Relaxed structures: TaMo

In TaMo, every Ta atom was replaced by Ti, Nb or W. Each began in the structure of TaMo, and the atoms and the lattice relaxed within its symmetry.

TaMo (Cmmm), relaxed in r2SCAN (VASP):
{"group": "Cmmm", "cell": {"a": 3.222, "b": 4.67, "c": 4.45}, "sites": [["Mo", "2c", 0, 0.5, 0.5], ["Ta", "2a", 0, 0, 0]]}

TaMo (Cmmm), relaxed in SCAN+rVV10 (VASP):
{"group": "Cmmm", "cell": {"a": 3.202, "b": 4.619, "c": 4.431}, "sites": [["Mo", "2c", 0, 0.5, 0.5], ["Ta", "2a", 0, 0, 0]]}

TaMo (Cmmm), relaxed in LAK (VASP):
{"group": "Cmmm", "cell": {"a": 3.272, "b": 4.766, "c": 4.489}, "sites": [["Mo", "2c", 0, 0.5, 0.5], ["Ta", "2a", 0, 0, 0]]}

TiMo (Cmmm), relaxed in r2SCAN (VASP):
{"group": "Cmmm", "cell": {"a": 3.18, "b": 4.666, "c": 4.274}, "sites": [["Mo", "2c", 0, 0.5, 0.5], ["Ti", "2a", 0, 0, 0]]}

TiMo (Cmmm), relaxed in SCAN+rVV10 (VASP):
{"group": "Cmmm", "cell": {"a": 3.17, "b": 4.642, "c": 4.258}, "sites": [["Mo", "2c", 0, 0.5, 0.5], ["Ti", "2a", 0, 0, 0]]}

TiMo (Cmmm), relaxed in LAK (VASP):
{"group": "Cmmm", "cell": {"a": 3.245, "b": 4.715, "c": 4.351}, "sites": [["Mo", "2c", 0, 0.5, 0.5], ["Ti", "2a", 0, 0, 0]]}

NbMo (Cmmm), relaxed in SCAN+rVV10 (VASP):
{"group": "Cmmm", "cell": {"a": 3.21, "b": 4.564, "c": 4.5}, "sites": [["Mo", "2c", 0, 0.5, 0.5], ["Nb", "2a", 0, 0, 0]]}

NbMo (Cmmm), relaxed in LAK (VASP):
{"group": "Cmmm", "cell": {"a": 3.283, "b": 4.715, "c": 4.555}, "sites": [["Mo", "2c", 0, 0.5, 0.5], ["Nb", "2a", 0, 0, 0]]}

WMo (Cmmm), relaxed in r2SCAN (VASP):
{"group": "Cmmm", "cell": {"a": 3.164, "b": 4.482, "c": 4.47}, "sites": [["Mo", "2c", 0, 0.5, 0.5], ["W", "2a", 0, 0, 0]]}

WMo (Cmmm), relaxed in SCAN+rVV10 (VASP):
{"group": "Cmmm", "cell": {"a": 3.149, "b": 4.456, "c": 4.443}, "sites": [["Mo", "2c", 0, 0.5, 0.5], ["W", "2a", 0, 0, 0]]}

WMo (Cmmm), relaxed in LAK (VASP):
{"group": "Cmmm", "cell": {"a": 3.19, "b": 4.516, "c": 4.513}, "sites": [["Mo", "2c", 0, 0.5, 0.5], ["W", "2a", 0, 0, 0]]}

WMo (Cmmm), held on the lattice of TaMo, relaxed in r2SCAN (VASP):
{"group": "Cmmm", "cell": {"a": 3.222, "b": 4.67, "c": 4.45}, "sites": [["Mo", "2c", 0, 0.5, 0.5], ["W", "2a", 0, 0, 0]]}

WMo (Cmmm), held on the lattice of TaMo, relaxed in LDA (GPAW):
{"group": "Cmmm", "cell": {"a": 3.174, "b": 4.564, "c": 4.408}, "sites": [["Mo", "2c", 0, 0.5, 0.5], ["W", "2a", 0, 0, 0]]}

WMo (Cmmm), held on the lattice of TaMo, relaxed in SCAN+rVV10 (VASP):
{"group": "Cmmm", "cell": {"a": 3.201, "b": 4.619, "c": 4.432}, "sites": [["Mo", "2c", 0, 0.5, 0.5], ["W", "2a", 0, 0, 0]]}

WMo (Cmmm), held on the lattice of TaMo, relaxed in LAK (VASP):
{"group": "Cmmm", "cell": {"a": 3.272, "b": 4.766, "c": 4.489}, "sites": [["Mo", "2c", 0, 0.5, 0.5], ["W", "2a", 0, 0, 0]]}
